Cu6In2BiSb (P-6m2)

Cu6In2BiSb was derived from Ni6In2BiSb (P-6m2; itself made from Ni3InSb by substitution) by replacing Ni by Cu.

How was it computed?
r2SCAN: meta-GGA DFT (VASP), gave the structure
PBEsol: plane-wave DFT (VASP), relaxed for itself
MACE-MPA-0: machine-learned potential, relaxed for itself

Computing times, on virtual CPUs of a shared Intel Xeon server
Method | k-points | One run
r2SCAN (VASP) | 8×8×3 | 3.5 min on 6 CPUs
PBEsol (VASP) | 8×8×3 | 3.6 min on 1 CPU
MACE-MPA-0 | n/a | under 1 s on 1 CPU
One run is the wall time to compute the 10-atom cell from scratch, at fixed geometry with those k-points, plus any analysis of its bands, orbitals and charges, which differs between methods.

A machine-learned potential finds that this structure, once disturbed, distorts and gains at least 38 meV per atom. The density of states is a broadened average over interpolated bands, and can be 20% or more from the value at the Fermi level itself.

Where are the atoms?
The crystal is hexagonal (P-6m2). Its primitive cell in JSON:
{"lattice_angstrom": [[4.429, 0.0, 0.0], [-2.2145, 3.8356, 0.0], [0.0, 0.0, 10.5606]], "species": ["Cu", "Cu", "Cu", "Cu", "Cu", "Cu", "In", "In", "Sb", "Bi"], "fractional": [[0.3333, 0.6667, 0.1359], [0.3333, 0.6667, 0.8641], [0.0, 0.0, 0.0], [0.3333, 0.6667, 0.6263], [0.3333, 0.6667, 0.3737], [0.0, 0.0, 0.5], [0.0, 0.0, 0.7493], [0.0, 0.0, 0.2507], [0.6667, 0.3333, 0.5], [0.6667, 0.3333, 0.0]]}

What does the calculation predict?
Property | Method and value
Formation energy (eV/atom) | r2SCAN gives 0.187, PBEsol gives 0.175, MACE-MPA-0 gives 0.172
Volume per atom (Å³) | r2SCAN gives 17.94, PBEsol gives 17.57, MACE-MPA-0 gives 18.53
Density of states at E_F (states/eV per atom) | r2SCAN gives 0.40, PBEsol gives 0.42

It has no band gap in r2SCAN.

What is known of its stability?
At 0 K, MACE-MPA-0 finds it unstable, with imaginary vibration at the zone centre (down to 32i cm⁻¹). In r2SCAN it is unstable against its elements.